NaIr2 (Fd-3m)

This crystal was derived from NaPt2 (Fd-3m) by replacing Pt by Ir.

How was it computed?
The geometry is from r2SCAN (our DFT code, 500 eV cutoff) under symmetry constraints. Values from the hybrid HSE06 (our DFT code) follow a separate relaxation.

Computing times, on virtual CPUs of a shared AMD EPYC server
Method | k-points | One run
r2SCAN (our DFT code) | 9×9×9 | 38 s on 1 CPU
r2SCAN+SOC (our DFT code) | 9×9×9 | 66 s on 1 CPU
MS-PBEl (VASP) | 9×9×9 | not given
HSE06 (our DFT code) | 7×7×7 | 67 s on 4 CPUs
HISS (our DFT code) | 7×7×7 | 87 s on 4 CPUs
One run is the wall time to compute the 6-atom cell from scratch, at fixed geometry with those k-points, plus any analysis of its bands, orbitals and charges, which differs between methods.

A machine-learned potential finds that this structure, once disturbed, distorts and gains at least 40 meV per atom. The plasma energy is the unscreened one, from the bands' slopes on the Fermi surface, which was sampled on a fine grid of its own, and not on the k-mesh. It is not the plasmon's energy, which is shifted by transitions between bands. Among metals that have been measured, Drude fits to optical data mostly come within 10% of such values for simple and noble metals. They are up to about 40% lower for transition metals and their compounds, and lower still for strongly correlated ones. Spin-orbit coupling can matter with Ir: in tests on metals with 5d elements, it lowered the plasma energy by 5% typically and 17% at most. The product ρλ of resistivity and mean free path follows from the Fermi surface alone, which was sampled on a fine grid of its own, and not on the k-mesh. It assumes one mean free path λ for all electrons, and gives neither ρ nor λ by itself. The smaller it is, the less resistivity a thin film's or wire's surfaces add. As a guide to real films it is rough: among metals that have been measured, fits to resistivity against thickness match it for some, and are larger for most, at times tenfold. Spin-orbit coupling can matter with Ir: in tests on W and Pt, it raised ρλ by 10 to 25%. HSE06 tends to make a metal's bands too wide and its moments too large, so a GGA is often nearer to measurement.

Where are the atoms?
The crystal is cubic (Fd-3m). Its primitive cell in extended XYZ format, in Å:
6
Lattice="0 3.696 3.696 3.696 0 3.696 3.696 3.696 0" pbc="T T T"
Na 5.544 5.544 5.544
Na 3.696 3.696 3.696
Ir 0.924 0.924 0.924
Ir 0.924 2.772 2.772
Ir 2.772 2.772 0.924
Ir 2.772 0.924 2.772

What is known of its stability?
At 0 K, PBEsol in our DFT code finds it unstable, with imaginary vibration at the zone centre (down to 71i cm⁻¹). In r2SCAN it is unstable against its elements.

What does the calculation predict?
Property | r2SCAN | HSE06
Formation energy (eV/atom) | 0.253 | 0.367
Volume per atom (Å³) | 16.83 | 16.72
Drude plasma energy (mean over directions), in eV | 3.99 | n/a
Resistivity times mean free path, ρλ (mean over directions), in 10⁻¹⁶ Ω m² | 11.9 | n/a

It has no band gap in r2SCAN, and the states at the Fermi level are mainly Ir d. It has none in HSE06 or HISS either.